Relaxed structures: TaNb4P5

Biaxial strain was applied to TaNb4P5 in the (0001) plane. Positive strain is tensile. The atoms and the rest of the lattice relaxed, so that the only stress is the imposed one.

TaNb4P5 (P-6m2), -2% biaxial strain in the (0001) plane, relaxed in PBEsol (GPAW):
{"group": "P-6m2", "cell": {"a": 3.222, "c": 16.88}, "sites": [["Nb", "2i", "2/3", "1/3", 0.1], ["Nb", "2i", "2/3", "1/3", 0.3], ["P", "1c", "1/3", "2/3", 0], ["P", "2h", "1/3", "2/3", 0.2], ["P", "2h", "1/3", "2/3", 0.3997], ["Ta", "1f", "2/3", "1/3", 0.5]]}

TaNb4P5 (P-6m2), -1% biaxial strain in the (0001) plane, relaxed in PBEsol (GPAW):
{"group": "P-6m2", "cell": {"a": 3.255, "c": 16.738}, "sites": [["Nb", "2i", "2/3", "1/3", 0.1], ["Nb", "2i", "2/3", "1/3", 0.2999], ["P", "1c", "1/3", "2/3", 0], ["P", "2h", "1/3", "2/3", 0.1999], ["P", "2h", "1/3", "2/3", 0.3997], ["Ta", "1f", "2/3", "1/3", 0.5]]}

TaNb4P5 (P-6m2), +1% biaxial strain in the (0001) plane, relaxed in PBEsol (GPAW):
{"group": "P-6m2", "cell": {"a": 3.32, "c": 16.483}, "sites": [["Nb", "2i", "2/3", "1/3", 0.1], ["Nb", "2i", "2/3", "1/3", 0.3], ["P", "1c", "1/3", "2/3", 0], ["P", "2h", "1/3", "2/3", 0.1999], ["P", "2h", "1/3", "2/3", 0.3998], ["Ta", "1f", "2/3", "1/3", 0.5]]}

TaNb4P5 (P-6m2), +2% biaxial strain in the (0001) plane, relaxed in PBEsol (GPAW):
{"group": "P-6m2", "cell": {"a": 3.353, "c": 16.358}, "sites": [["Nb", "2i", "2/3", "1/3", 0.1], ["Nb", "2i", "2/3", "1/3", 0.2999], ["P", "1c", "1/3", "2/3", 0], ["P", "2h", "1/3", "2/3", 0.1999], ["P", "2h", "1/3", "2/3", 0.3998], ["Ta", "1f", "2/3", "1/3", 0.5]]}

TaNb4P5 (P-6m2), +2% biaxial strain in the (0001) plane, other dimensions held, relaxed in PBEsol (GPAW):
{"group": "P-6m2", "cell": {"a": 3.353, "c": 16.623}, "sites": [["Nb", "2i", "2/3", "1/3", 0.1], ["Nb", "2i", "2/3", "1/3", 0.3], ["P", "1c", "1/3", "2/3", 0], ["P", "2h", "1/3", "2/3", 0.2], ["P", "2h", "1/3", "2/3", 0.3999], ["Ta", "1f", "2/3", "1/3", 0.5]]}
